Relaxed structures: CdSn5O6

Sheets with different numbers of layers were taken from layered CdSn5O6, stacked as in the bulk. Each sheet stands free in vacuum, and its atoms and in-plane lattice relaxed.

CdSn5O6 (Pm), relaxed in rev-vdW-DF2 (VASP):
{"group": "Pm", "cell": {"a": 6.103, "b": 3.921, "c": 8.963, "beta": 96.35}, "sites": [["Cd", "1b", 0.5243, 0.5, 0.2586], ["O", "1a", 0.3204, 0, 0.6746], ["O", "1a", 0.6794, 0, 0.3324], ["O", "1a", 0.9857, 0, 0.9868], ["O", "1b", 0.1729, 0.5, 0.8421], ["O", "1b", 0.49, 0.5, 0.5103], ["O", "1b", 0.8571, 0.5, 0.157], ["Sn", "1a", 0.3195, 0, 0.9171], ["Sn", "1a", 0.6557, 0, 0.5774], ["Sn", "1a", 0.9922, 0, 0.2394], ["Sn", "1b", 0.169, 0.5, 0.5907], ["Sn", "1b", 0.8337, 0.5, 0.9136]]}

A sheet of CdSn5O6 (Pm), 1 layer, relaxed in r2SCAN+D3(BJ) (VASP):
12
Lattice="4.1317 0 0 0 10.6392 0 0 0 15.336" pbc="T T F"
Sn 0 5.205 6.475
Sn 0 8.981 6.475
Sn 0 1.773 6.603
O 2.066 5.105 7.402
O 2.066 9.08 7.402
O 2.066 1.773 7.619
O 0 7.093 7.694
O 0 0.037 7.896
O 0 3.51 7.896
Cd 2.066 7.093 8.384
Sn 2.066 3.555 8.854
Sn 2.066 10.63 8.854

A sheet of CdSn5O6 (Pm), 1 layer, relaxed in rev-vdW-DF2 (VASP):
12
Lattice="4.171 0 0 0 10.8112 0 0 0 15.336" pbc="T T F"
Sn 0 5.277 6.478
Sn 0 9.138 6.478
Sn 0 1.802 6.591
O 2.085 5.191 7.419
O 2.085 9.224 7.419
O 2.085 1.802 7.601
O 0 7.207 7.68
O 0 0.044 7.898
O 0 3.56 7.898
Cd 2.085 7.207 8.359
Sn 2.085 0.008 8.868
Sn 2.085 3.596 8.868

A sheet of CdSn5O6 (Pm), 2 layers, relaxed in r2SCAN+D3(BJ) (VASP):
24
Lattice="3.9987 0 0 0 11.0284 0 0 0 20.1104" pbc="T T F"
Sn 0 1.821 6.509
Sn 0 5.437 6.512
Sn 0 9.221 6.515
O 1.999 5.322 7.55
O 1.999 1.819 7.571
O 0 7.331 7.623
O 1.999 9.336 7.559
O 0 0.048 7.794
O 0 3.586 7.804
Cd 1.999 7.326 8.587
Sn 1.999 0.02 8.792
Sn 1.999 3.617 8.798
Sn 0 5.663 11.249
Sn 0 1.752 11.287
Sn 0 9.151 11.329
O 1.999 5.774 12.208
O 1.999 1.683 12.395
O 0 3.796 12.364
O 1.999 9.148 12.358
O 0 10.912 12.546
O 0 7.41 12.641
Cd 1.999 3.747 13.172
Sn 1.999 7.373 13.632
Sn 1.999 10.961 13.612

A sheet of CdSn5O6 (Pm), 2 layers, relaxed in rev-vdW-DF2 (VASP):
24
Lattice="4.063 0 0 0 11.1172 0 0 0 20.1104" pbc="T T F"
Sn 0 1.845 6.477
Sn 0 5.477 6.498
Sn 0 9.31 6.486
O 2.031 1.841 7.529
O 2.031 5.37 7.527
O 2.031 9.419 7.515
O 0 7.398 7.632
O 0 0.052 7.771
O 0 3.622 7.794
Cd 2.031 7.397 8.543
Sn 2.031 0.029 8.776
Sn 2.031 3.643 8.795
Sn 0 1.752 11.313
Sn 0 5.706 11.271
Sn 0 9.224 11.338
O 2.031 5.809 12.236
O 2.031 1.686 12.405
O 0 3.812 12.409
O 2.031 9.222 12.359
O 0 10.997 12.586
O 0 7.468 12.663
Cd 2.031 3.764 13.18
Sn 2.031 11.037 13.647
Sn 2.031 7.439 13.659
